Relaxed structures: Pb2GaSbO6

In Pb2GaSbO6, every Ga atom was replaced by Al or In. Each began in the structure of Pb2GaSbO6, and the atoms and the lattice relaxed within its symmetry.

Pb2InSbO6 (P4/mmm), held on the lattice of Pb2GaSbO6, relaxed in PBEsol (Quantum ESPRESSO):
{"group": "P4/mmm", "cell": {"a": 3.956, "c": 8.005}, "sites": [["In", "1d", 0.5, 0.5, 0.5], ["O", "2e", 0, 0.5, 0.5], ["O", "2f", 0, 0.5, 0], ["O", "2h", 0.5, 0.5, 0.2367], ["Pb", "2g", 0, 0, 0.2731], ["Sb", "1c", 0.5, 0.5, 0]]}
